Triclinic Cu2HPSe4 from first principles

Cu2HPSe4 was modelled from Ag2HPS4 (P1) by replacing Ag by Cu, then replacing S by Se.

How was it computed?
Structure relaxed by PBEsol in the program VASP. Also run on that structure: the hybrid HSE06 (VASP) and r2SCAN (VASP). Relaxed separately: the machine-learned potential SevenNet-0.

Computing times, on virtual CPUs of a shared Intel Xeon server
Method | k-points | One run
PBEsol (VASP) | 8×8×7 | not given
r2SCAN (VASP) | 8×8×7 | not given
TASK (GPAW) | 8×8×7 | 3.2 min on 8 CPUs
DD-RSH-CAM (VASP) | 5×5×4 | not given
HSE06 (VASP) | 8×8×6 | not given
SevenNet-0 | n/a | under 1 s on 1 CPU
One run is the wall time to compute the 8-atom cell from scratch, at fixed geometry with those k-points, plus any analysis of its bands, orbitals and charges, which differs between methods. HSE06 (VASP) takes its exact exchange from every second k-point along each axis. One run of DD-RSH-CAM (VASP) leaves out the run for its permittivity.

The formation energy's elemental references include orthorhombic P. A review of the runs doubts the harmonic-mean electron mass from PBEsol (VASP), as a threshold in the analysis may have set a very small gap to zero, or decided whether a gap counts as direct.

Where are the atoms?
The crystal is triclinic (P1). Its primitive cell in POSCAR format:
Cu2HPSe4
1.0
5.2372 0.1597 0.028
-0.2742 5.3492 -0.0791
-2.5097 -2.6915 5.4485
H P Se Cu
1 1 4 2
Direct
0.4679 0.4592 0.7854
0.7291 0.2339 0.452
0.1116 0.1631 0.726
0.3774 0.8594 0.2023
0.6098 0.63 0.7023
0.814 0.3785 0.2055
0.9997 0.0239 0.9924
0.2114 0.7595 0.4579

Cu has 4 Se at 2.35 to 2.41 Å; P has 4 Se at 2.23 to 2.38 Å.

What is known of its stability?
At 0 K, SevenNet-0 finds no imaginary vibration in a supercell of 64 atoms.

What does the calculation predict?
Property | Method and value
Band gap (eV) | PBEsol gives 0.44, HSE06 gives 1.30, r2SCAN gives 0.64
Formation energy (eV/atom) | PBEsol gives −0.089, SevenNet-0 gives −0.106
Volume per atom (Å³) | PBEsol gives 19.02, SevenNet-0 gives 20.03
Bulk modulus (GPa) | SevenNet-0 gives 30
Harmonic-mean electron mass (m_e) | r2SCAN gives 0.387
Harmonic-mean hole mass (m_e) | PBEsol gives 0.20, r2SCAN gives 0.28

In PBEsol the gap is direct; the valence edge is mainly Se p and Cu d.